Computed properties of Mg3CdRh4Ge2 (Cm)

This crystal was derived from Mg2Rh2Ge (Immm) by replacing 25% of the Mg by Cd in an ordered pattern.

Method
r2SCAN: meta-GGA DFT, gave the structure
PBEsol: plane-wave DFT, relaxed for itself
PET-OMat-S: machine-learned potential, relaxed for itself

Computing times, on virtual CPUs of a shared AMD EPYC server
Method | k-points | One run
r2SCAN | 7×7×7 | 3.8 min on 1 CPU
PBEsol | 7×7×7 | 2.1 min on 1 CPU
PET-OMat-S | n/a | 1 s on 1 CPU
One run is the wall time to compute the 10-atom cell from scratch, at fixed geometry with those k-points, plus any analysis of its bands, orbitals and charges, which differs between methods.

A machine-learned potential finds that this structure, once disturbed, distorts and gains at least 6 meV per atom. The density of states is a broadened average over interpolated bands, and can be 20% or more from the value at the Fermi level itself.

Structure
The crystal is monoclinic (Cm). Its primitive cell in POSCAR format:
Mg3CdRh4Ge2
1.0
-1.8791 2.8147 -4.0083
-1.8791 -2.8147 -4.0083
-5.6642 -2.8147 4.0211
Cd Mg Ge Rh
1 3 2 4
Direct
0.8448 0.6963 0.1485
0.3547 0.699 0.6557
0.6479 0.3023 0.3456
0.1545 0.3042 0.8503
0.7538 0.0088 0.745
0.2423 0.984 0.2582
0.2573 0.7452 0.998
0.7589 0.7422 0.5003
0.7432 0.2593 0.998
0.2425 0.2586 0.5003

Stability
At 0 K, r2SCAN finds no imaginary vibration at the zone centre, though PET-OMat-S finds it unstable, with imaginary vibration in a supercell of 80 atoms (down to 43i cm⁻¹).

Properties
Property | Method and value
Formation energy (eV/atom) | r2SCAN gives −0.473, PBEsol gives −0.448, PET-OMat-S gives −0.460
Volume per atom (Å³) | r2SCAN gives 17.03, PBEsol gives 16.82, PET-OMat-S gives 17.55
Bulk modulus (GPa) | PBEsol gives 113, PET-OMat-S gives 97
Density of states within 0.4 eV of E_F (states/eV per atom) | r2SCAN gives 0.40, PBEsol gives 0.43

It has no band gap in r2SCAN, and the states at the Fermi level are mainly Rh d and Ge p.